Relaxed structures: AlB2P3

Hydrostatic pressure was applied to AlB2P3. The atoms and the lattice relaxed at each pressure.

AlB2P3 (P3m1), relaxed in SOGGA (VASP):
{"group": "P3m1", "cell": {"a": 3.348, "c": 8.659}, "sites": [["Al", "1b", "1/3", "2/3", 0.3251], ["B", "1a", 0, 0, 0.98], ["B", "1c", "2/3", "1/3", 0.6828], ["P", "1a", 0, 0, 0.7534], ["P", "1b", "1/3", "2/3", 0.0516], ["P", "1c", "2/3", "1/3", 0.457]]}

AlB2P3 (P3m1), relaxed in r2SCAN+D3(BJ)-ATM (our DFT code):
{"group": "P3m1", "cell": {"a": 3.396, "c": 8.592}, "sites": [["Al", "1b", "1/3", "2/3", 0.3293], ["B", "1a", 0, 0, 0.981], ["B", "1c", "2/3", "1/3", 0.6811], ["P", "1a", 0, 0, 0.7527], ["P", "1b", "1/3", "2/3", 0.0539], ["P", "1c", "2/3", "1/3", 0.452]]}

AlB2P3 (P3m1), relaxed in PBE0-1/3 (VASP):
{"group": "P3m1", "cell": {"a": 3.383, "c": 8.579}, "sites": [["Al", "1b", "1/3", "2/3", 0.3292], ["B", "1a", 0, 0, 0.981], ["B", "1c", "2/3", "1/3", 0.6813], ["P", "1a", 0, 0, 0.7527], ["P", "1b", "1/3", "2/3", 0.0534], ["P", "1c", "2/3", "1/3", 0.4524]]}

AlB2P3 (P3m1), at 4 GPa, relaxed in r2SCAN (our DFT code):
{"group": "P3m1", "cell": {"a": 3.371, "c": 8.546}, "sites": [["Al", "1b", "1/3", "2/3", 0.3285], ["B", "1a", 0, 0, 0.9812], ["B", "1c", "2/3", "1/3", 0.6814], ["P", "1a", 0, 0, 0.7528], ["P", "1b", "1/3", "2/3", 0.0537], ["P", "1c", "2/3", "1/3", 0.4524]]}

AlB2P3 (P3m1), at 4 GPa, relaxed in PBEsol (our DFT code):
{"group": "P3m1", "cell": {"a": 3.323, "c": 8.6}, "sites": [["Al", "1b", "1/3", "2/3", 0.3247], ["B", "1a", 0, 0, 0.9803], ["B", "1c", "2/3", "1/3", 0.6828], ["P", "1a", 0, 0, 0.7535], ["P", "1b", "1/3", "2/3", 0.0519], ["P", "1c", "2/3", "1/3", 0.4568]]}

AlB2P3 (P3m1), at 4 GPa, relaxed in SOGGA (VASP):
{"group": "P3m1", "cell": {"a": 3.3, "c": 8.623}, "sites": [["Al", "1b", "1/3", "2/3", 0.3228], ["B", "1a", 0, 0, 0.9798], ["B", "1c", "2/3", "1/3", 0.6837], ["P", "1a", 0, 0, 0.7539], ["P", "1b", "1/3", "2/3", 0.051], ["P", "1c", "2/3", "1/3", 0.4588]]}

AlB2P3 (P3m1), at 4 GPa, relaxed in r2SCAN+D3(BJ)-ATM (our DFT code):
{"group": "P3m1", "cell": {"a": 3.359, "c": 8.525}, "sites": [["Al", "1b", "1/3", "2/3", 0.3282], ["B", "1a", 0, 0, 0.9812], ["B", "1c", "2/3", "1/3", 0.6816], ["P", "1a", 0, 0, 0.7528], ["P", "1b", "1/3", "2/3", 0.0536], ["P", "1c", "2/3", "1/3", 0.4526]]}

AlB2P3 (P3m1), at 4 GPa, relaxed in PBE0-1/3 (VASP):
{"group": "P3m1", "cell": {"a": 3.348, "c": 8.514}, "sites": [["Al", "1b", "1/3", "2/3", 0.3281], ["B", "1a", 0, 0, 0.9812], ["B", "1c", "2/3", "1/3", 0.6818], ["P", "1a", 0, 0, 0.7527], ["P", "1b", "1/3", "2/3", 0.0531], ["P", "1c", "2/3", "1/3", 0.453]]}

AlB2P3 (P3m1), at 4 GPa, relaxed in HSE06 (our DFT code):
{"group": "P3m1", "cell": {"a": 3.359, "c": 8.538}, "sites": [["Al", "1b", "1/3", "2/3", 0.3281], ["B", "1a", 0, 0, 0.9811], ["B", "1c", "2/3", "1/3", 0.6819], ["P", "1a", 0, 0, 0.7527], ["P", "1b", "1/3", "2/3", 0.053], ["P", "1c", "2/3", "1/3", 0.4531]]}

AlB2P3 (P3m1), at 4 GPa, relaxed in LDA (SIESTA):
{"group": "P3m1", "cell": {"a": 3.34, "c": 8.525}, "sites": [["Al", "1b", "1/3", "2/3", 0.3267], ["B", "1a", 0, 0, 0.9816], ["B", "1c", "2/3", "1/3", 0.6822], ["P", "1a", 0, 0, 0.7528], ["P", "1b", "1/3", "2/3", 0.0531], ["P", "1c", "2/3", "1/3", 0.4536]]}

AlB2P3 (P3m1), at 8 GPa, relaxed in r2SCAN (our DFT code):
{"group": "P3m1", "cell": {"a": 3.337, "c": 8.485}, "sites": [["Al", "1b", "1/3", "2/3", 0.3275], ["B", "1a", 0, 0, 0.9814], ["B", "1c", "2/3", "1/3", 0.6819], ["P", "1a", 0, 0, 0.7528], ["P", "1b", "1/3", "2/3", 0.0534], ["P", "1c", "2/3", "1/3", 0.453]]}

AlB2P3 (P3m1), at 8 GPa, relaxed in PBEsol (our DFT code):
{"group": "P3m1", "cell": {"a": 3.279, "c": 8.569}, "sites": [["Al", "1b", "1/3", "2/3", 0.3225], ["B", "1a", 0, 0, 0.98], ["B", "1c", "2/3", "1/3", 0.6837], ["P", "1a", 0, 0, 0.754], ["P", "1b", "1/3", "2/3", 0.0513], ["P", "1c", "2/3", "1/3", 0.4585]]}

AlB2P3 (P3m1), at 8 GPa, relaxed in SOGGA (VASP):
{"group": "P3m1", "cell": {"a": 3.255, "c": 8.6}, "sites": [["Al", "1b", "1/3", "2/3", 0.3207], ["B", "1a", 0, 0, 0.9794], ["B", "1c", "2/3", "1/3", 0.6844], ["P", "1a", 0, 0, 0.7544], ["P", "1b", "1/3", "2/3", 0.0506], ["P", "1c", "2/3", "1/3", 0.4605]]}

AlB2P3 (P3m1), at 8 GPa, relaxed in r2SCAN+D3(BJ)-ATM (our DFT code):
{"group": "P3m1", "cell": {"a": 3.326, "c": 8.465}, "sites": [["Al", "1b", "1/3", "2/3", 0.3272], ["B", "1a", 0, 0, 0.9814], ["B", "1c", "2/3", "1/3", 0.6821], ["P", "1a", 0, 0, 0.7528], ["P", "1b", "1/3", "2/3", 0.0533], ["P", "1c", "2/3", "1/3", 0.4532]]}

AlB2P3 (P3m1), at 8 GPa, relaxed in PBE0-1/3 (VASP):
{"group": "P3m1", "cell": {"a": 3.316, "c": 8.457}, "sites": [["Al", "1b", "1/3", "2/3", 0.3272], ["B", "1a", 0, 0, 0.9813], ["B", "1c", "2/3", "1/3", 0.6823], ["P", "1a", 0, 0, 0.7528], ["P", "1b", "1/3", "2/3", 0.0529], ["P", "1c", "2/3", "1/3", 0.4536]]}

AlB2P3 (P3m1), at 8 GPa, relaxed in HSE06 (our DFT code):
{"group": "P3m1", "cell": {"a": 3.326, "c": 8.478}, "sites": [["Al", "1b", "1/3", "2/3", 0.3272], ["B", "1a", 0, 0, 0.9813], ["B", "1c", "2/3", "1/3", 0.6823], ["P", "1a", 0, 0, 0.7528], ["P", "1b", "1/3", "2/3", 0.0528], ["P", "1c", "2/3", "1/3", 0.4537]]}

AlB2P3 (P3m1), at 8 GPa, relaxed in LDA (SIESTA):
{"group": "P3m1", "cell": {"a": 3.286, "c": 8.519}, "sites": [["Al", "1b", "1/3", "2/3", 0.3237], ["B", "1a", 0, 0, 0.9811], ["B", "1c", "2/3", "1/3", 0.683], ["P", "1a", 0, 0, 0.7535], ["P", "1b", "1/3", "2/3", 0.0526], ["P", "1c", "2/3", "1/3", 0.4561]]}

AlB2P3 (P3m1), at 12 GPa, relaxed in r2SCAN (our DFT code):
{"group": "P3m1", "cell": {"a": 3.307, "c": 8.43}, "sites": [["Al", "1b", "1/3", "2/3", 0.3266], ["B", "1a", 0, 0, 0.9815], ["B", "1c", "2/3", "1/3", 0.6823], ["P", "1a", 0, 0, 0.7528], ["P", "1b", "1/3", "2/3", 0.0531], ["P", "1c", "2/3", "1/3", 0.4536]]}

AlB2P3 (P3m1), at 12 GPa, relaxed in PBEsol (our DFT code):
{"group": "P3m1", "cell": {"a": 3.237, "c": 8.55}, "sites": [["Al", "1b", "1/3", "2/3", 0.3205], ["B", "1a", 0, 0, 0.9796], ["B", "1c", "2/3", "1/3", 0.6844], ["P", "1a", 0, 0, 0.7544], ["P", "1b", "1/3", "2/3", 0.0509], ["P", "1c", "2/3", "1/3", 0.4602]]}

AlB2P3 (P3m1), at 12 GPa, relaxed in LDA (VASP):
{"group": "P3m1", "cell": {"a": 3.225, "c": 8.513}, "sites": [["Al", "1b", "1/3", "2/3", 0.3206], ["B", "1a", 0, 0, 0.9797], ["B", "1c", "2/3", "1/3", 0.6842], ["P", "1a", 0, 0, 0.7544], ["P", "1b", "1/3", "2/3", 0.0509], ["P", "1c", "2/3", "1/3", 0.4601]]}

AlB2P3 (P3m1), at 12 GPa, relaxed in SOGGA (VASP):
{"group": "P3m1", "cell": {"a": 3.225, "c": 8.55}, "sites": [["Al", "1b", "1/3", "2/3", 0.3199], ["B", "1a", 0, 0, 0.9794], ["B", "1c", "2/3", "1/3", 0.6847], ["P", "1a", 0, 0, 0.7545], ["P", "1b", "1/3", "2/3", 0.0505], ["P", "1c", "2/3", "1/3", 0.4611]]}

AlB2P3 (P3m1), at 12 GPa, relaxed in r2SCAN+D3(BJ)-ATM (our DFT code):
{"group": "P3m1", "cell": {"a": 3.296, "c": 8.411}, "sites": [["Al", "1b", "1/3", "2/3", 0.3264], ["B", "1a", 0, 0, 0.9815], ["B", "1c", "2/3", "1/3", 0.6825], ["P", "1a", 0, 0, 0.7528], ["P", "1b", "1/3", "2/3", 0.053], ["P", "1c", "2/3", "1/3", 0.4538]]}

AlB2P3 (P3m1), at 12 GPa, relaxed in PBE0-1/3 (VASP):
{"group": "P3m1", "cell": {"a": 3.284, "c": 8.415}, "sites": [["Al", "1b", "1/3", "2/3", 0.326], ["B", "1a", 0, 0, 0.9813], ["B", "1c", "2/3", "1/3", 0.6827], ["P", "1a", 0, 0, 0.7529], ["P", "1b", "1/3", "2/3", 0.0526], ["P", "1c", "2/3", "1/3", 0.4545]]}

AlB2P3 (P3m1), at 12 GPa, relaxed in HSE06 (our DFT code):
{"group": "P3m1", "cell": {"a": 3.291, "c": 8.435}, "sites": [["Al", "1b", "1/3", "2/3", 0.3258], ["B", "1a", 0, 0, 0.9813], ["B", "1c", "2/3", "1/3", 0.6828], ["P", "1a", 0, 0, 0.7529], ["P", "1b", "1/3", "2/3", 0.0525], ["P", "1c", "2/3", "1/3", 0.4547]]}
